Relaxed structures from a DFT study of Zr on Be's site in BeO (P63mc)

They can include metastable forms and reference structures, such as a clean host or a free molecule. Learned potentials proposed many of the starting structures, and made any amorphous part.

A periodic cell (Be111O112Zr, charge -3, atomic moments summing to 0.7 μB), relaxed in r2SCAN:
224
Lattice="-1.3454 11.6517 -4.3705 -9.4179 6.991 4.3705 9.4179 -2.3303 8.741" pbc="T T T"
O -1.351 8.528 -2.713
O -4.073 13.222 -2.661
O -2.704 10.843 -2.648
O 0.009 10.793 -2.589
Be -1.355 10.071 -2.14
Be -2.705 12.421 -2.129
O -1.407 5.539 -0.533
O -2.707 7.794 -0.537
O 0.001 7.787 -0.531
O -4.05 10.088 -0.531
O -1.354 10.091 -0.496
O 1.367 10.087 -0.501
O -5.395 12.423 -0.533
O -2.717 12.413 -0.48
O -6.713 14.729 -0.537
O -0.032 3.558 -0.413
Be -1.402 4.007 0.049
Be -0.004 6.229 -0.017
Be -2.724 6.258 -0.002
Be -1.353 8.547 0.006
Be 1.357 8.541 0.005
Be -4.056 8.555 0.003
Be -2.712 10.864 0.029
Be 0.005 10.863 0.019
Be 2.71 10.867 0.02
Be -6.725 13.186 0.004
Be -4.055 13.194 0.022
Be -1.345 13.196 -0.004
Be -8.054 15.482 -0.006
Be -5.386 15.53 -0.002
Be 1.354 4.008 0.071
Be -5.397 10.866 0.059
Be -9.309 17.734 0.127
O -5.384 6.211 1.646
O -0.002 6.214 1.647
O -6.705 8.513 1.555
O -4.032 8.546 1.639
O 4.038 8.546 1.646
O -8.099 10.908 1.576
O -5.28 10.934 1.621
O -9.421 13.206 1.65
O -6.722 13.207 1.646
O -1.341 13.199 1.647
O -5.386 15.54 1.644
O -4.054 3.89 1.653
O -1.385 3.905 1.71
O 1.365 3.906 1.721
O -2.705 6.226 1.653
O 2.701 6.222 1.654
O -1.341 8.539 1.651
O 1.35 8.539 1.651
O -2.669 10.868 1.663
O 0.005 10.865 1.66
O 2.688 10.873 1.656
O -4.032 13.226 1.657
O -8.063 15.511 1.662
O 0.007 1.542 1.899
Be 1.376 0.753 2.236
Be -2.715 3.112 2.21
Be -0.005 3.112 2.228
Be 2.712 3.119 2.224
Be -4.058 5.444 2.179
Be -1.36 5.449 2.192
Be 4.054 5.434 2.171
Be 1.354 5.45 2.197
Be -5.419 7.789 2.168
Be -2.705 7.78 2.173
Be 0.002 7.767 2.172
Be 2.708 7.772 2.175
Be -4.074 10.115 2.17
Be -1.348 10.101 2.184
Be 1.348 10.1 2.182
Be 4.059 10.103 2.186
Be -8.065 12.397 2.172
Be -5.382 12.387 2.172
Be -2.696 12.426 2.183
Be 0 12.428 2.187
Be -9.421 14.748 2.181
Be -6.72 14.741 2.185
Be -4.04 14.754 2.177
Be -8.056 17.057 2.23
Be -7.35 9.702 2.423
O -2.702 3.105 3.849
O 5.385 3.097 3.838
O -6.675 5.325 3.836
O -4.03 5.427 3.826
O -1.348 5.448 3.832
O 1.348 5.448 3.837
O 4.031 5.407 3.825
O 5.333 7.679 3.834
O -5.265 7.769 3.833
O -2.663 7.775 3.815
O 0.006 7.773 3.816
O 2.686 7.761 3.815
O -4.037 10.099 3.837
O -1.352 10.105 3.827
O 1.315 10.102 3.822
O 3.922 10.099 3.837
O -5.383 12.423 3.839
O -2.701 12.425 3.821
O 0.004 12.426 3.821
O -8.025 12.517 3.839
O -4.048 14.746 3.816
O -6.71 14.776 3.838
O 1.375 0.757 3.896
O 4.067 0.764 3.87
O 0 3.126 3.871
O 2.699 3.106 3.868
O -6.77 10.069 3.928
Zr -9.342 8.501 4.009
O 6.322 9.896 3.955
O -7.622 7.501 4.185
Be -2.701 6.223 4.342
Be 0 6.22 4.347
Be 2.704 6.215 4.348
Be -1.342 8.557 4.34
Be 1.355 8.552 4.339
Be -5.4 10.864 4.341
Be 2.709 1.544 4.39
Be 5.411 1.544 4.387
Be -1.353 3.877 4.359
Be 1.348 3.881 4.37
Be 4.043 3.871 4.375
Be -5.386 6.21 4.355
Be 5.371 6.176 4.36
Be 4.03 8.541 4.354
Be 6.624 8.471 4.445
Be -3.991 8.553 4.36
Be -2.704 10.885 4.366
Be -0.016 10.885 4.369
Be 2.642 10.879 4.369
Be 5.249 10.858 4.424
Be -6.698 13.232 4.365
Be -4.034 13.198 4.361
Be -1.35 13.211 4.414
Be 1.333 13.211 4.37
Be -5.364 15.543 4.367
Be -6.563 8.507 4.497
O -2.733 15.541 5.945
O 6.696 -0.767 5.978
O 2.702 1.548 6.03
O 5.39 1.553 6.032
O -1.352 3.869 5.981
O 1.353 3.87 5.994
O 4.043 3.878 6.017
O 6.719 3.887 6.013
O -5.389 6.212 6.027
O -2.714 6.225 5.971
O -0.001 6.22 5.975
O 2.711 6.219 5.978
O 5.378 6.203 6.016
O -4.02 8.542 6.024
O 4.042 8.548 6.008
O -1.355 8.556 5.968
O 1.37 8.555 5.964
O 0.008 10.85 6.01
O -5.374 10.877 6.024
O -2.706 10.853 6.014
O 2.678 10.878 6.018
O -1.349 13.076 5.979
O -4.037 13.199 6.006
O 1.342 13.194 6.008
O -6.657 8.568 6.15
Be -0.003 3.098 6.542
Be 8.075 3.091 6.55
Be -4.042 5.438 6.543
Be -1.384 5.416 6.463
Be 1.375 5.425 6.484
Be 4.042 5.431 6.547
Be 6.724 5.433 6.549
Be -2.681 7.771 6.535
Be 0.007 7.816 6.46
Be 2.699 7.772 6.537
Be -1.35 10.108 6.536
Be 1.342 10.102 6.545
Be -2.659 12.444 6.53
Be -0.036 12.446 6.533
Be -4.001 14.763 6.541
Be 6.785 0.746 6.559
Be 4.051 0.775 6.559
Be 2.698 3.101 6.551
Be 5.389 3.099 6.556
Be -5.348 7.763 6.6
Be 5.367 7.757 6.582
Be -4.032 10.096 6.55
Be 4.02 10.096 6.578
Be 2.673 12.429 6.552
Be -1.315 15.494 6.794
O -1.416 5.397 8.038
O 0.003 7.853 8.036
O 1.374 5.422 8.07
O 4.027 0.78 8.207
O 6.718 0.782 8.234
O -0.006 3.101 8.167
O 2.698 3.098 8.181
O 5.37 3.114 8.208
O -4.039 5.437 8.19
O 4.043 5.43 8.178
O -2.677 7.766 8.175
O 2.689 7.772 8.164
O -1.351 10.11 8.185
O 1.346 10.113 8.185
O -2.692 12.422 8.202
O -0.004 12.42 8.207
O -1.343 14.801 8.296
Be -0.032 6.235 8.367
Be 5.371 1.558 8.742
Be -1.342 3.877 8.708
Be 1.336 3.88 8.71
Be 4.019 3.889 8.74
Be -2.675 6.207 8.716
Be 2.687 6.221 8.709
Be -1.328 8.546 8.714
Be 1.35 8.546 8.709
Be -2.685 10.876 8.733
Be -0.003 10.872 8.733
Be -1.349 13.219 8.71
O -0.131 6.292 9.827
O 1.382 3.876 10.297
O -1.367 8.57 10.349
Be 1.058 5.602 10.697
Be -1.193 5.499 10.788
Be 0.021 7.605 10.787
Be 2.65 3.121 10.91

A periodic cell (Be111O112Zr, charge -1, atomic moments summing to 0.7 μB), relaxed in r2SCAN:
224
Lattice="-1.3454 11.6517 -4.3705 -9.4179 6.991 4.3705 9.4179 -2.3303 8.741" pbc="T T T"
O -1.341 8.558 -2.727
O -2.692 10.864 -2.718
O 0.008 10.878 -2.737
O -4.045 13.19 -2.704
Be -1.341 10.109 -2.194
Be -2.681 12.437 -2.171
Zr -0.041 1.692 -0.485
O -1.408 5.596 -0.522
O -2.703 7.821 -0.535
O 0.008 7.819 -0.532
O -4.045 10.108 -0.531
O -1.344 10.116 -0.539
O 1.351 10.113 -0.542
O -5.38 12.416 -0.527
O -2.698 12.422 -0.516
O -6.7 14.729 -0.536
O 0.034 3.736 -0.447
Be -2.728 6.286 0.007
Be 0.01 6.276 0.002
Be -4.039 8.563 -0.002
Be -1.344 8.572 -0.002
Be 1.361 8.572 -0.001
Be -5.389 10.87 0.011
Be -2.693 10.879 0.003
Be 0.006 10.884 -0.003
Be -6.718 13.192 0.002
Be -4.034 13.197 0.006
Be -8.04 15.492 0.003
Be -9.341 17.779 -0.018
Be -1.386 4.091 0.094
O -4.023 3.875 1.649
O -5.359 6.197 1.648
O -6.676 8.534 1.603
O -4.018 8.552 1.648
O -0.001 10.871 1.649
O 2.688 10.874 1.638
O -6.704 13.227 1.647
O -1.347 13.196 1.646
O -5.368 15.541 1.644
O -1.355 3.933 1.711
O 1.385 3.926 1.702
O -2.691 6.239 1.667
O 0.012 6.233 1.661
O 2.712 6.234 1.666
O 4.043 8.541 1.653
O -1.336 8.554 1.652
O 1.354 8.553 1.651
O -8.06 10.924 1.657
O -5.388 10.871 1.661
O -2.691 10.871 1.654
O -9.408 13.244 1.663
O -4.034 13.199 1.653
O -8.057 15.539 1.655
O -0.01 1.603 1.783
Be 1.337 0.794 2.184
Be -2.685 3.106 2.192
Be 0.01 3.14 2.226
Be 2.703 3.1 2.195
Be -4.017 5.429 2.183
Be 4.037 5.419 2.189
Be -1.341 5.475 2.219
Be 1.362 5.469 2.216
Be -5.346 7.758 2.174
Be -2.679 7.782 2.193
Be 0.01 7.783 2.19
Be 2.7 7.781 2.193
Be -6.764 10.083 2.185
Be -4.04 10.099 2.186
Be -1.342 10.101 2.186
Be 1.351 10.108 2.182
Be 4.033 10.113 2.174
Be -5.379 12.425 2.188
Be -2.686 12.425 2.18
Be 0.005 12.425 2.179
Be -8.045 12.484 2.198
Be -9.409 14.786 2.188
Be -6.707 14.776 2.188
Be -4.032 14.754 2.181
Be -8.061 17.098 2.181
O -7.748 7.553 3.69
O 6.383 9.829 3.743
O 1.355 0.773 3.841
O 4.04 0.772 3.821
O -2.68 3.097 3.844
O 2.697 3.092 3.84
O 5.39 3.111 3.824
O -6.66 5.348 3.832
O -4.004 5.423 3.836
O 4.022 5.403 3.835
O 5.323 7.662 3.835
O -5.29 7.757 3.828
O -2.661 7.774 3.842
O 0.007 7.77 3.842
O 2.675 7.76 3.841
O -6.755 10.092 3.847
O -4.033 10.098 3.836
O -1.345 10.095 3.838
O 1.327 10.093 3.837
O 3.954 10.086 3.834
O -5.371 12.428 3.837
O -2.683 12.418 3.831
O 0.009 12.415 3.832
O -7.985 12.589 3.846
O -4.038 14.743 3.822
O -6.695 14.81 3.837
O 0.008 3.128 3.87
O 1.349 5.446 3.855
O -1.333 5.451 3.857
Be 4.046 -0.765 4.365
Be 2.701 1.541 4.376
Be 0.005 1.554 4.362
Be 5.389 1.555 4.421
Be -4.019 3.872 4.368
Be -1.339 3.888 4.381
Be 1.358 3.882 4.38
Be 4.041 3.862 4.377
Be -5.346 6.192 4.36
Be -2.675 6.22 4.379
Be 0.01 6.221 4.39
Be 2.696 6.208 4.377
Be 5.361 6.162 4.372
Be 6.657 8.425 4.376
Be -6.63 8.501 4.36
Be -3.995 8.544 4.377
Be -1.328 8.544 4.383
Be 1.342 8.543 4.38
Be 4.018 8.521 4.363
Be 5.282 10.81 4.398
Be -5.375 10.87 4.371
Be -2.687 10.87 4.37
Be -0.001 10.869 4.37
Be 2.663 10.87 4.369
Be -7.984 11.078 4.449
Be -4.026 13.192 4.366
Be -1.333 13.186 4.363
Be 1.37 13.182 4.356
Be -6.673 13.281 4.383
Be -2.685 15.499 4.351
Be -5.358 15.559 4.371
O 2.673 1.542 6.018
O 5.297 1.61 5.992
O -1.342 3.879 6.022
O 1.354 3.875 6.019
O 4.027 3.899 6.017
O 6.705 3.934 6.009
O -5.37 6.213 6.01
O -2.683 6.218 6.022
O 0.009 6.208 6.032
O 2.699 6.216 6.02
O 5.376 6.218 6.022
O -6.718 8.539 6.005
O -4.023 8.542 6.021
O -1.331 8.535 6.033
O 1.345 8.534 6.034
O 4.035 8.537 6.019
O -5.377 10.862 6.016
O -2.684 10.858 6.014
O 0.008 10.855 6.019
O 2.694 10.852 6.027
O 1.379 13.146 6.01
O -4.042 13.16 6.011
O -1.334 13.156 6.012
O -2.714 15.405 5.978
Be 4.076 0.795 6.535
Be 0.008 3.096 6.543
Be 2.708 3.091 6.541
Be 5.382 3.077 6.538
Be -2.686 12.406 6.549
Be 0.017 12.402 6.549
Be -1.33 14.712 6.52
Be 8.031 3.198 6.562
Be -4.025 5.441 6.551
Be -1.34 5.431 6.561
Be 1.361 5.423 6.552
Be 4.041 5.429 6.553
Be 6.716 5.461 6.552
Be 0.005 7.75 6.591
Be -5.37 7.765 6.558
Be -2.683 7.77 6.57
Be 2.69 7.762 6.56
Be 5.376 7.766 6.559
Be -4.028 10.088 6.561
Be -1.337 10.091 6.557
Be 1.347 10.084 6.565
Be 4.033 10.08 6.567
Be 2.714 12.399 6.551
Be -4.051 14.704 6.552
Be 7.328 0.487 6.75
O 4.056 0.763 8.203
O 0.012 3.081 8.185
O 2.721 3.076 8.184
O 5.394 3.108 8.21
O -4.029 5.446 8.191
O -1.348 5.409 8.188
O 1.387 5.398 8.176
O 4.055 5.429 8.198
O 0.002 7.733 8.248
O -2.681 7.774 8.204
O 2.691 7.764 8.207
O -1.336 10.108 8.194
O 1.345 10.09 8.214
O -2.685 12.42 8.198
O 0.014 12.417 8.203
O -1.335 14.749 8.188
O 6.802 0.755 8.283
Be 5.406 1.542 8.712
Be 1.374 3.83 8.709
Be 4.049 3.868 8.729
Be -2.686 6.228 8.722
Be 2.711 6.203 8.714
Be -1.35 8.558 8.749
Be -2.691 10.873 8.737
Be 0.003 10.872 8.748
Be -1.336 13.192 8.731
Be 0.025 6.129 8.771
Be 1.335 8.531 8.763
O 1.421 3.724 10.338
O 0.084 5.796 10.316
O -2.695 6.175 10.334
O -1.356 8.7 10.356
Be -1.405 5.325 10.828
Be 1.484 5.273 10.8
Be 2.742 3.029 10.917
Be -0.061 8.085 11.072

A periodic cell (Be111O112Zr, charge +1, atomic moments summing to 0.8 μB), relaxed in r2SCAN:
224
Lattice="-1.3454 11.6517 -4.3705 -9.4179 6.991 4.3705 9.4179 -2.3303 8.741" pbc="T T T"
O -1.348 8.554 -2.723
O -2.703 10.873 -2.723
O 0.008 10.874 -2.722
O -4.043 13.196 -2.721
Be -1.345 10.098 -2.179
Be -2.733 12.403 -2.09
O 0.029 3.472 -0.635
O -1.376 5.516 -0.536
O -2.697 7.791 -0.536
O 0 7.795 -0.535
O -4.041 10.099 -0.532
O -1.349 10.109 -0.533
O 1.346 10.103 -0.533
O -5.383 12.424 -0.532
O -2.713 12.415 -0.483
O -6.71 14.742 -0.536
Zr -0.065 1.511 -0.198
Be -1.378 4.012 0.01
Be -2.709 6.254 0.006
Be 0.004 6.258 0
Be -4.036 8.551 0
Be -1.347 8.558 0.003
Be 1.35 8.556 0.003
Be -5.378 10.877 0.002
Be -2.696 10.865 0.025
Be 0.001 10.868 0.021
Be -6.721 13.202 -0.001
Be -4.047 13.206 0.025
Be -1.344 13.204 0.019
Be -8.048 15.499 0.005
Be -9.321 17.772 0.009
O -4.029 3.879 1.649
O -6.686 8.557 1.62
O -4.019 8.55 1.648
O -8.043 10.905 1.62
O 2.669 10.879 1.647
O -6.714 13.218 1.647
O -5.376 15.539 1.649
O -1.342 3.891 1.651
O 1.342 3.887 1.653
O -5.374 6.211 1.655
O -2.689 6.222 1.657
O 0.002 6.22 1.652
O 2.692 6.217 1.659
O -1.341 8.549 1.652
O 1.343 8.547 1.654
O 4.029 8.544 1.656
O -5.373 10.88 1.654
O -2.691 10.872 1.665
O -0.008 10.872 1.662
O -9.418 13.214 1.653
O -4.037 13.209 1.664
O -1.346 13.206 1.662
O -8.066 15.533 1.655
O -0.009 1.546 1.889
Be -2.69 3.108 2.193
Be 2.691 3.104 2.195
Be -4.024 5.436 2.188
Be 1.345 5.45 2.198
Be 4.028 5.425 2.189
Be -1.343 5.455 2.198
Be -5.338 7.767 2.18
Be -2.677 7.774 2.191
Be 0 7.774 2.191
Be 2.678 7.766 2.191
Be -6.711 10.109 2.171
Be -4.03 10.1 2.193
Be -1.348 10.098 2.198
Be 1.329 10.097 2.192
Be 3.986 10.095 2.178
Be -5.378 12.434 2.191
Be -2.69 12.428 2.193
Be -0.003 12.428 2.193
Be -8.053 12.468 2.18
Be -9.416 14.77 2.187
Be -6.716 14.767 2.188
Be -4.039 14.76 2.191
Be -8.057 17.082 2.193
Be 1.373 0.755 2.26
Be -0.004 3.139 2.259
O -7.737 7.613 3.737
O 6.355 9.889 3.737
O 4.04 0.779 3.84
O -2.681 3.101 3.84
O 2.682 3.097 3.843
O 5.379 3.106 3.839
O -6.674 5.372 3.834
O -4.012 5.427 3.837
O -1.339 5.437 3.844
O 1.34 5.433 3.845
O 4.015 5.407 3.84
O 5.315 7.68 3.833
O -5.284 7.761 3.834
O -2.663 7.768 3.842
O -0.002 7.764 3.843
O 2.664 7.753 3.842
O -6.736 10.094 3.835
O -4.033 10.102 3.842
O -1.353 10.098 3.846
O 1.311 10.096 3.842
O 3.925 10.086 3.834
O -5.379 12.431 3.84
O -2.69 12.429 3.843
O -0.002 12.429 3.843
O -8.032 12.516 3.835
O -6.714 14.784 3.839
O -4.041 14.758 3.836
O 1.364 0.764 3.882
O 0 3.127 3.885
Be -2.693 15.513 4.349
Be 4.031 -0.773 4.369
Be 2.698 1.551 4.393
Be 5.38 1.557 4.372
Be -4.026 3.877 4.371
Be -1.348 3.892 4.394
Be 1.349 3.888 4.394
Be 4.027 3.868 4.375
Be -5.341 6.198 4.369
Be -2.676 6.215 4.375
Be 0.001 6.215 4.38
Be 2.68 6.202 4.376
Be 5.35 6.162 4.376
Be 6.619 8.406 4.38
Be -6.578 8.532 4.382
Be -3.985 8.549 4.378
Be -1.335 8.546 4.378
Be 1.329 8.542 4.377
Be 3.99 8.519 4.369
Be -5.37 10.882 4.375
Be -2.691 10.878 4.376
Be -0.017 10.876 4.376
Be 2.63 10.874 4.378
Be 5.206 10.854 4.381
Be -8.014 11.008 4.382
Be -6.701 13.248 4.378
Be -4.034 13.2 4.37
Be -1.346 13.201 4.373
Be 1.344 13.203 4.371
Be -5.379 15.546 4.37
O 6.683 -0.768 5.99
O 2.691 1.555 6.035
O 5.379 1.555 6.028
O -1.348 3.89 6.04
O 1.349 3.888 6.04
O 4.034 3.879 6.025
O 6.717 3.897 6.017
O -5.375 6.214 6.02
O -2.684 6.216 6.029
O 0 6.214 6.036
O 2.685 6.209 6.03
O 5.372 6.208 6.025
O -6.724 8.539 6.022
O -4.028 8.546 6.027
O -1.339 8.545 6.032
O 1.339 8.543 6.03
O 4.029 8.541 6.018
O -5.388 10.866 6.022
O -2.694 10.874 6.026
O -0.006 10.877 6.026
O 2.681 10.871 6.026
O -4.045 13.186 6.018
O -1.347 13.203 6.029
O 1.352 13.191 6.019
O -2.707 15.495 5.991
Be 6.719 0.782 6.541
Be 8.057 3.145 6.55
Be -4.067 14.72 6.548
Be -1.346 14.751 6.542
Be 4.03 0.778 6.56
Be 0 3.105 6.558
Be 2.694 3.105 6.563
Be 5.378 3.111 6.556
Be -4.031 5.437 6.553
Be -1.343 5.441 6.566
Be 1.343 5.438 6.567
Be 4.032 5.429 6.558
Be 6.72 5.446 6.557
Be -5.366 7.764 6.565
Be -2.686 7.771 6.555
Be -0.001 7.766 6.564
Be 2.685 7.765 6.553
Be 5.362 7.755 6.566
Be -4.035 10.097 6.56
Be -1.348 10.102 6.555
Be 1.335 10.099 6.558
Be 4.015 10.088 6.566
Be -2.694 12.422 6.556
Be 0 12.424 6.557
Be 2.695 12.419 6.557
O 4.036 0.777 8.211
O 6.756 0.757 8.208
O 0.001 3.102 8.203
O 2.696 3.105 8.209
O 5.383 3.107 8.21
O -4.039 5.442 8.201
O -1.34 5.443 8.238
O 1.339 5.442 8.236
O 4.04 5.433 8.204
O -2.693 7.774 8.201
O 0.001 7.762 8.234
O 2.696 7.772 8.198
O -1.347 10.105 8.204
O 1.343 10.104 8.204
O -2.692 12.429 8.209
O 0 12.431 8.21
O -1.349 14.799 8.209
Be 5.373 1.56 8.745
Be 1.348 3.865 8.724
Be 4.037 3.883 8.742
Be -2.711 6.228 8.718
Be 0.001 6.217 8.746
Be 2.71 6.223 8.722
Be -1.359 8.559 8.723
Be 1.362 8.558 8.722
Be -2.695 10.876 8.739
Be -0.002 10.877 8.739
Be -1.345 13.196 8.743
O 1.357 3.85 10.367
O -1.37 8.573 10.366
O -0.002 6.214 10.532
Be -1.478 5.362 10.822
Be 1.472 5.368 10.85
Be 2.716 3.075 10.92
Be 0.002 7.913 10.852

A periodic cell (Be51O52Zr, charge -3, atomic moments summing to 0.7 μB), relaxed in r2SCAN:
104
Lattice="6.7271 6.991 0 -2.6908 9.3213 0 4.0363 2.3303 8.741" pbc="T T T"
Be 5.31 6.092 0.012
Be 1.295 13.152 0.004
Be 1.431 4.065 0.074
Be 5.316 10.94 0.064
O -1.353 8.529 1.647
O 1.337 8.548 1.649
O -0.004 10.854 1.647
O 2.675 10.877 1.649
O 4.017 13.221 1.647
O 1.377 3.931 1.699
O 4.024 3.869 1.666
O 0.004 6.213 1.655
O 2.714 6.241 1.671
O 5.371 6.199 1.669
O 4.028 8.556 1.676
O 5.353 10.92 1.71
O 6.755 8.581 1.838
Be 2.677 3.09 2.193
Be 4.032 5.428 2.219
Be 1.358 5.471 2.214
Be -0.004 7.77 2.184
Be 2.701 7.789 2.186
Be 5.404 7.802 2.164
Be -1.363 10.101 2.2
Be 1.343 10.096 2.18
Be 4.034 10.103 2.183
Be 6.723 10.116 2.2
Be 2.689 12.417 2.175
Be 5.376 12.449 2.196
Be 4.024 14.766 2.188
O 2.655 3.073 3.8
O 1.348 5.465 3.836
O 8.065 7.738 3.848
O -0.01 7.78 3.818
O 2.686 7.787 3.826
O 5.364 7.766 3.842
O 1.342 10.089 3.815
O 4.044 10.089 3.83
O 2.721 12.394 3.784
O 5.381 12.438 3.818
O 4.021 14.755 3.823
O 4.029 5.401 3.864
O 6.714 10.129 3.854
Be 4.038 13.199 4.347
Be 4.035 3.785 4.388
Be 1.334 3.907 4.366
Be 2.686 6.229 4.398
Be 5.365 6.222 4.384
Be 1.329 8.54 4.374
Be 4.038 8.542 4.381
Be 6.725 8.557 4.36
Be -0.018 10.846 4.384
Be 2.694 10.844 4.367
Be 5.379 10.889 4.378
Be 6.721 13.218 4.42
Be 5.358 15.521 4.402
O 4.065 3.388 5.864
O 8.048 10.87 5.949
O 5.414 6.324 5.985
O 2.703 6.353 5.969
O 1.303 8.544 6.002
O 4.055 8.546 6.028
O 6.742 8.587 6.014
O 2.738 10.729 5.979
O 5.376 10.883 6.019
O 4.034 13.179 5.951
O 6.61 13.277 5.965
O 5.309 15.509 6.028
O 6.672 17.728 5.978
Be 1.318 10.087 6.526
Be 9.348 10.067 6.527
Be 2.77 12.333 6.468
Be 5.416 12.456 6.529
Be 6.678 14.725 6.534
Be 8.04 7.719 6.561
Be 2.646 7.814 6.568
Be 5.421 7.827 6.564
Be 4.063 10.068 6.567
Be 6.751 10.152 6.564
Be 3.89 14.691 6.576
Be 4.058 5.73 6.728
Be 8.745 12.118 6.802
O 9.05 9.735 8.094
O 3.016 12.156 8.083
Zr 4.007 4.044 8.249
O 6.668 5.39 8.244
O 8.005 7.644 8.225
O 2.597 7.896 8.209
O 5.5 7.911 8.214
O 4.081 10.022 8.217
O 6.707 10.173 8.208
O 5.42 12.442 8.2
O 7.995 12.549 8.216
O 6.678 14.783 8.211
O 8.05 17.096 8.197
O 4.079 6.135 8.288
Be 4.049 8.509 8.727
Be 6.793 8.637 8.734
Be 2.734 10.782 8.731
Be 5.389 10.882 8.721
Be 8.186 10.941 8.74
Be 4.072 13.137 8.734
Be 6.706 13.233 8.703
Be 8.02 15.568 8.727

A periodic cell (Be51O52Zr, charge +2), relaxed in HSE06:
104
Lattice="6.7271 6.991 0 -2.6908 9.3213 0 4.0363 2.3303 8.741" pbc="T T T"
Be 1.425 4.006 0.015
Be 5.294 6.086 0.016
Be 0.012 6.212 0.001
Be 2.688 6.228 0.003
Be -1.279 8.416 0.012
Be 1.336 8.535 0
Be 3.892 8.553 0.012
Be 0.155 10.864 0.015
Be 2.725 10.886 0.006
Be 5.315 11.014 0.012
Be 1.337 13.172 0.008
Be 4.013 13.229 0.006
O 1.345 3.881 1.649
O 0.001 6.214 1.646
O -1.346 8.55 1.642
O 1.343 8.546 1.646
O 4.039 8.544 1.642
O -0.001 10.869 1.649
O 5.391 10.88 1.642
O 4.03 3.874 1.661
O 2.695 6.216 1.654
O 5.369 6.217 1.65
O 2.703 10.879 1.652
O 4.028 13.214 1.652
O 6.727 8.545 1.824
Be 2.696 3.106 2.202
Be 4.019 5.423 2.199
Be 1.346 5.456 2.19
Be 0.014 7.758 2.194
Be 2.675 7.766 2.192
Be 1.366 10.088 2.189
Be 4.037 10.104 2.193
Be 2.692 12.429 2.193
Be 5.381 12.449 2.19
Be 4.034 14.756 2.192
Be 5.311 7.732 2.272
Be -1.278 10.055 2.273
Be 6.725 10.179 2.272
O 1.344 5.442 3.824
O 0 7.767 3.831
O 2.689 7.773 3.827
O 1.348 10.094 3.822
O 4.043 10.095 3.826
O 5.384 12.431 3.825
O 4.04 14.764 3.824
O 2.696 3.108 3.861
O 4.036 5.425 3.86
O 5.366 7.76 3.862
O 8.086 7.755 3.864
O 6.725 10.117 3.863
O 2.684 12.432 3.859
Be 4.037 3.881 4.345
Be 2.675 6.229 4.347
Be 2.693 10.855 4.345
Be 4.054 13.213 4.345
Be 1.337 3.905 4.365
Be 5.397 6.211 4.366
Be 1.341 8.543 4.363
Be 4.024 8.548 4.38
Be 6.727 8.547 4.378
Be 0.011 10.856 4.366
Be 5.369 10.886 4.379
Be 6.728 13.209 4.363
Be 5.387 15.519 4.382
O 2.674 6.24 5.991
O 5.406 6.227 6
O 4.035 8.54 6.02
O 9.409 8.519 6
O 1.336 8.553 6.014
O 6.732 8.551 6.018
O 2.694 10.847 5.99
O 5.371 10.88 6.019
O 8.05 10.891 6
O 4.066 13.209 5.99
O 6.738 13.21 6.014
O 5.38 15.521 6.024
O 4.036 3.884 6.198
Be 4.036 5.561 6.442
Be 9.311 10.038 6.444
Be 2.799 12.365 6.437
Be 8.054 7.74 6.544
Be 2.675 7.799 6.541
Be 5.392 7.79 6.542
Be 1.34 10.092 6.532
Be 4.047 10.079 6.542
Be 6.702 10.101 6.542
Be 5.415 12.428 6.541
Be 8.072 12.442 6.532
Be 4.046 14.752 6.535
Be 6.729 14.758 6.551
O 4.039 5.74 8.121
O 9.155 9.947 8.122
O 2.954 12.279 8.119
O 6.698 5.402 8.21
O 8.03 7.703 8.206
O 2.657 7.836 8.201
O 5.407 7.81 8.2
O 4.06 10.056 8.197
O 6.677 10.098 8.198
O 5.46 12.425 8.203
O 8.118 12.421 8.205
O 6.727 14.76 8.211
O 8.058 17.133 8.207
Zr 4.036 3.873 8.611
